Orthorhombic Cd5ZnP2BiAs from first principles

Cd5ZnP2BiAs was modelled from Cd5ZnP2As2 (Cmm2; itself made from Cd3As2 by substitution) by replacing 50% of the As by Bi in an ordered pattern.

The geometry is from PBEsol (VASP, 450 eV cutoff) under symmetry constraints. Values from the machine-learned potential PET-OMat-S follow a separate relaxation.

Computing times, on virtual CPUs of a shared server
Method | k-points | One run
PBEsol (VASP) | 6×6×5 | 2.5 min on 4 CPUs
PET-OMat-S | n/a | under 1 s on 1 CPU
One run is the wall time to compute the 10-atom cell from scratch, at fixed geometry with those k-points, plus any analysis of its bands, orbitals and charges, which differs between methods.

The density of states is a broadened average over interpolated bands, and can be 20% or more from the value at the Fermi level itself. The formation energy's elemental references include orthorhombic P.

The crystal is orthorhombic, Amm2 (No. 38), with a = 6.751 Å, b = 8.607 Å, c = 8.473 Å. Its sites are P 4d (0, 0.262, 0.011); Zn 2a (0, 0, 0.021); Bi 2b (1/2, 0, 0.136); As 2b (1/2, 0, 0.774); Cd 2b (1/2, 0, 0.472), 8f (0.242, 0.253, 0.269).

Property | PBEsol | PET-OMat-S
Formation energy (eV/atom) | 0.077 | 0.019
Volume per atom (Å³) | 24.62 | 26.67
Bulk modulus (GPa) | n/a | 33
Density of states within 0.4 eV of E_F (states/eV per atom) | 0.13 | n/a

It has no band gap in PBEsol.

At 0 K, PET-OMat-S finds a vibration that is very soft or unstable. In PBEsol it is unstable against its elements.